Relaxed structures: BaTaNb2O6

In BaTaNb2O6, every Ba atom was replaced by Ca or Sr. Each began in the structure of BaTaNb2O6, and the atoms and the lattice relaxed within its symmetry.

CaTaNb2O6 (Cm), held on the lattice of BaTaNb2O6, relaxed in PBEsol (GPAW):
{"group": "Cm", "cell": {"a": 7.477, "b": 12.077, "c": 3.069, "beta": 96.85}, "sites": [["Ca", "2a", 0.1362, 0, 0.2727], ["Nb", "4b", 0.2381, 0.2617, 0.7365], ["O", "4b", 0.1582, 0.3768, 0.1988], ["O", "4b", 0.3008, 0.1037, 0.8176], ["O", "4b", 0.478, 0.3072, 0.7357], ["Ta", "2a", 0.0135, 0.5, 0.9444]]}
